Relaxed structures: GaAlN2

One point defect at a time was put into strained GaAlN2: Al vacancy; Ga-on-Al antisite; N interstitial. The perfect cell has 32 atoms. Its lattice was held, and the atoms relaxed.

A neutral Al vacancy in GaAlN2 (C222), under -1.5% of biaxial strain in the (110) plane ({100} on the underlying cubic axes), 32-atom cell, spin-polarized, relaxed in PBEsol (VASP):
{"group": "I222", "cell": {"a": 8.712, "b": 8.753, "c": 9.028}, "sites": [["Al", "2b", 0, 0.5, 0.5], ["Al", "2c", 0, 0, 0.5], ["Al", "2d", 0, 0.5, 0], ["Al", "8k", 0.0037, 0.2514, 0.252], ["Ga", "8k", 0.248, 0.248, 0.0029], ["Ga", "8k", 0.2499, 0.4971, 0.7509], ["N", "8k", 0.1194, 0.3756, 0.6247], ["N", "8k", 0.1194, 0.3754, 0.1247], ["N", "8k", 0.1206, 0.1254, 0.3766], ["N", "8k", 0.1323, 0.1374, 0.8612]]}

A neutral Ga-on-Al antisite in GaAlN2 (C222), under -1.5% of biaxial strain in the (110) plane ({100} on the underlying cubic axes), 32-atom cell, relaxed in PBEsol (VASP):
{"group": "I222", "cell": {"a": 8.712, "b": 8.753, "c": 9.028}, "sites": [["Al", "2b", 0, 0.5, 0.5], ["Al", "2c", 0, 0, 0.5], ["Al", "2d", 0, 0.5, 0], ["Al", "8k", 0.0002, 0.2506, 0.2506], ["Ga", "2a", 0, 0, 0], ["Ga", "8k", 0.2491, 0.2493, 0.5001], ["Ga", "8k", 0.2492, 0.4998, 0.7507], ["N", "8k", 0.1194, 0.1246, 0.3748], ["N", "8k", 0.1194, 0.3748, 0.1246], ["N", "8k", 0.1197, 0.3752, 0.6248], ["N", "8k", 0.1231, 0.128, 0.8721]]}

A neutral N interstitial in GaAlN2 (C222), under -1.5% of biaxial strain in the (110) plane ({100} on the underlying cubic axes), 32-atom cell, spin-polarized, relaxed in PBEsol (VASP):
33
Lattice="-4.3562 4.3767 -4.5142 -4.3562 -4.3767 4.5142 -4.3562 4.3767 4.5142" pbc="T T T"
Al -6.499 4.366 -2.275
Ga -4.293 2.322 -2.019
N -7.612 1.078 -1.057
N -3.193 1.088 -1.04
N -5.509 3.377 -1.018
Ga -4.361 -0.02 0.033
Al -6.547 2.197 0.024
Al -6.594 6.503 0.045
N -5.495 1.094 1.129
N -1.136 1.094 1.129
N -7.635 3.308 1.106
N -5.503 5.471 1.129
N -7.635 7.633 1.152
N -9.75 5.389 1.795
Al -6.547 -0.008 2.233
Ga -8.766 2.213 2.244
Ga -4.361 2.208 2.224
Al -6.594 4.439 2.212
Al -10.946 4.239 2.47
N -5.509 -1.189 3.276
N -7.611 1.11 3.315
N -3.192 1.1 3.296
N -5.495 3.383 3.251
N -9.851 3.182 3.519
Ga -4.292 -0.133 4.276
Al -6.589 2.326 4.301
Al -6.499 -2.179 4.532
Ga -4.409 4.352 4.528
Ga -8.68 0.071 4.552
N -5.39 1.178 4.975
N -7.533 -1.057 5.649
N -7.533 3.245 5.636
Ga -8.68 2.117 6.734
